Relaxed structures: Hg

The outermost plane of Hg on both faces of a (001) film of Hg was replaced by Li, Zn or In. The film has 4 atoms in its cell. They relaxed, at the in-plane lattice that an earlier step gave it.

A (001) film of Hg, about 8 Å thick, relaxed in PBE (VASP):
4
Lattice="3.8484 0 0 0 3.8484 0 0 0 18.6632" pbc="T T F"
Hg 1.924 0 5.946
Hg 0 1.924 8.2
Hg 1.924 0 10.463
Hg 0 1.924 12.717

A (001) film of Hg, about 8 Å thick, with Li for the outermost Hg, relaxed in PBE (VASP):
4
Lattice="3.8484 0 0 0 3.8484 0 0 0 19.67" pbc="T T F"
Li 1.924 0 7.996
Hg 0 1.924 8.789
Hg 1.924 0 10.881
Li 0 1.924 11.674

A (001) film of Hg, about 8 Å thick, with Zn for the outermost Hg, relaxed in PBE (VASP):
4
Lattice="3.8484 0 0 0 3.8484 0 0 0 19.67" pbc="T T F"
Hg 0 1.924 8.25
Zn 1.924 0 8.403
Zn 0 1.924 11.267
Hg 1.924 0 11.42

A (001) film of Hg, about 8 Å thick, with In for the outermost Hg, relaxed in PBE (VASP):
4
Lattice="3.8484 0 0 0 3.8484 0 0 0 19.67" pbc="T T F"
In 1.924 0 7.264
Hg 0 1.924 8.912
Hg 1.924 0 10.758
In 0 1.924 12.406
